SrEuSn3 (Pnna)

The starting structure is that of Sr2Bi3 (Pnna), with the Sr on one of its sites replaced by Eu, and Bi replaced by Sn.

Method
VASP relaxed the atoms and the lattice in PBE+U, with PBE PAW potentials (Sr_sv, Sn_d, Eu), a 520 eV cutoff, Gaussian smearing of 0.1 eV, U = 6 eV on Eu f and 2×4×4 k-points along the computed cell's own vectors. The spins are collinear and spin–orbit coupling is left out, so no moment has an orbital part. An atom's moment is the part within a sphere round it, so the atoms' moments needn't add up to the cell's.

Computing times, on virtual CPUs of a shared server
Method | k-points | Work | Runs | Total CPU time
PBE+U (VASP) | 2×4×4 | 1 cell of 20 atoms, relaxed | 7 | 79 h
A total includes any relaxation, mostly from another method's geometry, and further runs for band edges, spin states, other properties or references, whose cells and meshes can differ.

The PBE+U formation energy is against the pure elements, each relaxed by the same method, and has no fitted corrections. In a test on known compounds, such values lay typically 0.05 eV per atom from measured enthalpies, and over 0.18 in one case of ten. It doesn't show whether the crystal is stable against other compounds.

Structure
The crystal is orthorhombic, Pnna (No. 52), with a = 16.044 Å, b = 6.591 Å, c = 6.577 Å. These and the sites are of the conventional cell, and the computed one has 20 atoms.

Element | Site | Position | Spin moment in PBE+U (μB)
Sr | 4c | 3/4, 0, 0.0137 | 0.00
Sn | 4d | 0.0652, 1/4, 3/4 | 0.02
Sn | 8e | 0.1604, 0.5145, 0.0163 | 0.00
Eu | 4d | 0.0031, 1/4, 1/4 | 6.75

Results
Property | Method and value
Net spin moment of the 20-atom cell | PBE+U gives 28.97 μB
Formation energy | PBE+U gives −0.493 eV/atom
Volume | PBE+U gives 34.78 Å³ per atom

In PBE+U the state given has parallel spins, and no gap or one of under 0.1 eV. Its spins started with sizes of 7 μB on Eu. The crystal was relaxed from a start with parallel spins. No other order was tried, so the true one is left open. The relaxation kept the symmetry of the atoms and their starting spins. Any distortions of under 0.02 Å were then averaged out.